Relaxed structures: Cr5BSi3

In Cr5BSi3, one Si atom in 12 was replaced by Al or Ge. All runs used one cell of 36 atoms, in which the atoms and the lattice relaxed.

Al substituting for Si in Cr5BSi3 (P63/mcm), 1 in 12, spin-polarized, relaxed in PBEsol:
{"group": "Amm2", "cell": {"a": 9.258, "b": 12.091, "c": 6.966}, "sites": [["Al", "2b", 0.5, 0, 0.6062], ["B", "4c", 0.1089, 0, 0.0012], ["B", "4c", 0.382, 0, 0.9943], ["Cr", "2a", 0, 0, 0.2571], ["Cr", "2b", 0.5, 0, 0.2441], ["Cr", "4c", 0.2434, 0, 0.7609], ["Cr", "4d", 0, 0.1282, 0.8712], ["Cr", "4e", 0.5, 0.1298, 0.8811], ["Cr", "8f", 0.1251, 0.1667, 0.4989], ["Cr", "8f", 0.2479, 0.12, 0.1203], ["Cr", "8f", 0.373, 0.1694, 0.4996], ["Si", "2a", 0, 0, 0.6012], ["Si", "4c", 0.2535, 0, 0.4031], ["Si", "4d", 0, 0.1989, 0.198], ["Si", "4e", 0.5, 0.1987, 0.2018], ["Si", "8f", 0.2498, 0.2003, 0.7983]]}

Ge substituting for Si in Cr5BSi3 (P63/mcm), 1 in 12, spin-polarized, relaxed in PBEsol:
{"group": "Amm2", "cell": {"a": 9.298, "b": 12.04, "c": 6.959}, "sites": [["B", "4c", 0.1263, 0, 0.999], ["B", "4c", 0.3778, 0, 0.0006], ["Cr", "2a", 0, 0, 0.242], ["Cr", "2b", 0.5, 0, 0.2476], ["Cr", "4c", 0.2539, 0, 0.7554], ["Cr", "4d", 0, 0.125, 0.8813], ["Cr", "4e", 0.5, 0.1239, 0.8757], ["Cr", "8f", 0.1266, 0.168, 0.4995], ["Cr", "8f", 0.2511, 0.1231, 0.1225], ["Cr", "8f", 0.3753, 0.1669, 0.4996], ["Ge", "2a", 0, 0, 0.6021], ["Si", "2b", 0.5, 0, 0.5996], ["Si", "4c", 0.2522, 0, 0.3989], ["Si", "4d", 0, 0.2001, 0.2016], ["Si", "4e", 0.5, 0.1999, 0.1996], ["Si", "8f", 0.2505, 0.1999, 0.7994]]}
